Crystal record: MgHg2Zn2Se5 (Imm2)

This crystal was built from MgHg2Zn2Te5 (Imm2; itself made from MgHg4Te5 by substitution) by replacing Te by Se.

HSE06: hybrid DFT (our DFT code), gave the structure
r2SCAN: meta-GGA DFT (our DFT code), relaxed for itself
PBEsol+D3(BJ)+U: plane-wave DFT (VASP; U = 5 eV on Zn d), relaxed for itself

Computing times, on virtual CPUs of a shared AMD EPYC server
Method | k-points | One run
HSE06 (our DFT code) | 4×4×4 | 88 s on 4 CPUs
r2SCAN (our DFT code) | 6×6×6 | 2.4 min on 1 CPU
PBEsol+D3(BJ)+U (VASP) | 6×6×6 | not given
MVS (VASP) | 6×6×6 | not given
r2SCAN+D3(BJ) (VASP) | 6×6×6 | not given
DD-RSH-CAM (our DFT code) | 3×3×3 | 79 s on 2 CPUs
One run is the wall time to compute the 10-atom cell from scratch, at fixed geometry with those k-points, plus any analysis of its bands, orbitals and charges, which differs between methods. One run of DD-RSH-CAM (our DFT code) leaves out the run for its permittivity. Semilocal runs correct the energies, forces and stresses of HSE06 (our DFT code) for a coarse k-mesh, and a single run's time leaves them out.

Spin-orbit coupling is left out of the properties listed below, though the crystal holds Hg. The HSE06 k-mesh is coarse, which can put its gap about 0.05 eV off.

data_MgHg2Zn2Se5
_symmetry_space_group_name_H-M 'Imm2'
_symmetry_Int_Tables_number 44
_cell_length_a 4.186
_cell_length_b 4.191
_cell_length_c 29.886
_cell_angle_alpha 90
_cell_angle_beta 90
_cell_angle_gamma 90
loop_
_atom_site_label
_atom_site_fract_x
_atom_site_fract_y
_atom_site_fract_z
Mg1 0 0 0.507
Zn1 0 0 0.6937
Zn2 0 0 0.1027
Se1 0 0.5 0.2389
Se2 0.5 0 0.1484
Se3 0 0.5 0.0572
Se4 0 0.5 0.4575
Se5 0.5 0 0.3482
Hg1 0 0 0.9027
Hg2 0 0 0.2936

Property | Method and value
Band gap (eV) | HSE06 gives 1.10, r2SCAN gives 0.64, PBEsol+D3(BJ)+U gives 0.33
Formation energy (eV/atom) | HSE06 gives −0.743, r2SCAN gives −0.714
Volume per atom (Å³) | HSE06 gives 26.22, r2SCAN gives 26.03, PBEsol+D3(BJ)+U gives 24.66
Harmonic-mean electron mass (m_e) | r2SCAN gives 0.085, PBEsol+D3(BJ)+U gives 0.053
Harmonic-mean hole mass (m_e) | r2SCAN gives 0.25, PBEsol+D3(BJ)+U gives 0.15

In HSE06 the gap is direct. MVS in the program VASP disagrees on the band gap, giving 1.58 eV. The hybrid DD-RSH-CAM in our DFT code disagrees on the band gap, giving 1.43 eV.

At 0 K, HSE06 finds no imaginary vibration at the zone centre.